Relaxed structures: In3Al2GaSe6

A uniaxial stress strained a sheet of In3Al2GaSe6 along a shortest lattice vector. Positive strain is tensile. The atoms and the rest of the lattice relaxed, so that the only stress is the imposed one.

A sheet of In3Al2GaSe6, +0.75% uniaxial strain along a shortest lattice vector, relaxed in PBE (VASP):
12
Lattice="6.8566 0 0 -3.4283 5.8828 0 0 0 18.0688" pbc="T T F"
Se 4.567 0.001 6.473
Se 1.139 1.96 6.473
Se -2.286 3.922 6.474
Al 2.288 0 7.515
Al -1.141 1.961 7.515
Ga 2.286 3.922 7.697
In 2.291 0 10.198
In -1.138 1.961 10.198
In 2.29 3.922 10.371
Se 4.547 0.035 11.607
Se 1.119 1.926 11.607
Se -2.249 3.922 11.607

A sheet of In3Al2GaSe6, +1.5% uniaxial strain along a shortest lattice vector, relaxed in PBE (VASP):
12
Lattice="6.9077 0 0 -3.4538 5.8725 0 0 0 18.0688" pbc="T T F"
Se 4.597 0.002 6.478
Se 1.143 1.956 6.478
Se 4.603 3.915 6.48
Al 2.306 0 7.515
Al -1.148 1.957 7.515
Ga 2.302 3.915 7.698
In 2.313 0.001 10.198
In -1.141 1.957 10.198
In 2.312 3.915 10.372
Se 4.579 0.035 11.602
Se 1.125 1.922 11.602
Se -2.269 3.915 11.601

A sheet of In3Al2GaSe6, +2.25% uniaxial strain along a shortest lattice vector, relaxed in PBE (VASP):
12
Lattice="6.9587 0 0 -3.4794 5.8628 0 0 0 18.0688" pbc="T T F"
Se 4.627 0.003 6.483
Se 1.147 1.952 6.483
Se 4.636 3.909 6.485
Al 2.324 0 7.514
Al -1.155 1.954 7.514
Ga 2.318 3.909 7.698
In 2.336 0.001 10.198
In -1.144 1.953 10.198
In 2.335 3.909 10.374
Se 4.61 0.035 11.596
Se 1.131 1.919 11.596
Se -2.289 3.909 11.594

A sheet of In3Al2GaSe6, +2.25% uniaxial strain along a shortest lattice vector, other dimensions held, relaxed in PBE (VASP):
12
Lattice="6.9587 0 0 -3.4794 5.8938 0 0 0 18.0688" pbc="T T F"
Se 4.628 0.004 6.488
Se 1.148 1.961 6.488
Se -2.32 3.929 6.49
Al 2.323 0 7.514
Al -1.156 1.964 7.514
Ga 2.317 3.929 7.698
In 2.333 0.001 10.198
In -1.146 1.964 10.198
In 2.332 3.929 10.375
Se 4.613 0.035 11.591
Se 1.133 1.93 11.591
Se -2.288 3.929 11.589
